Computed properties of Pb2Hg3Te5 (I-4m2)

This crystal was derived from Pb2Cd3Te5 (I-4m2; itself made from CdTe by substitution) by replacing Cd by Hg.

Method
VASP relaxed the cell in PBEsol, with PBE PAW potentials (Te, Hg, Pb_d), a 450 eV cutoff, Gaussian smearing of 0.02 eV. A copy was also relaxed with the machine-learned potential SevenNet-l3i5.

Computing times, on virtual CPUs of a shared server
Method | k-points | One run
PBEsol (VASP) | 5×5×5 | 2.7 min on 2 CPUs
SevenNet-l3i5 | n/a | under 1 s on 1 CPU
One run is the wall time to compute the 10-atom cell from scratch, at fixed geometry with those k-points, plus any analysis of its bands, orbitals and charges, which differs between methods.

A machine-learned potential finds that this structure, once disturbed, distorts and gains at least 34 meV per atom. Spin-orbit coupling is left out of the properties listed below, though the crystal holds Hg, Pb and Te. In PBEsol, the valence edge lies off the points of symmetry and was only roughly located, which at times puts the hole mass 10% or more off.

Structure
The crystal is tetragonal (I-4m2). Its primitive cell in fractional coordinates:
a, b, c = 4.697, 4.697, 17.951 Å; α, β, γ = 97.52°, 82.48°, 90°
Hg 0 0 0
Hg 0.4104 0.5896 0.1792
Hg 0.5896 0.4104 0.8208
Te 0.3651 0.1349 0.2698
Te 0.75 0.75 0.5
Te 0.1349 0.3651 0.7302
Te 0.5448 0.9552 0.9103
Te 0.9552 0.5448 0.0897
Pb 0.8075 0.1925 0.385
Pb 0.1925 0.8075 0.615

Hg has 4 Te at 2.83 to 2.84 Å.

Properties
Property | PBEsol | SevenNet-l3i5
Band gap (eV) | 0.44 | n/a
Formation energy (eV/atom) | −0.105 | −0.185
Volume per atom (Å³) | 38.92 | 41.35
Harmonic-mean electron mass (m_e) | 0.433 | n/a
Harmonic-mean hole mass (m_e) | 0.48 | n/a

In PBEsol the valence edge is mainly Te p; the conduction edge is mainly Te p and Hg s.

Stability
At 0 K, SevenNet-l3i5 finds a vibration that is very soft or unstable.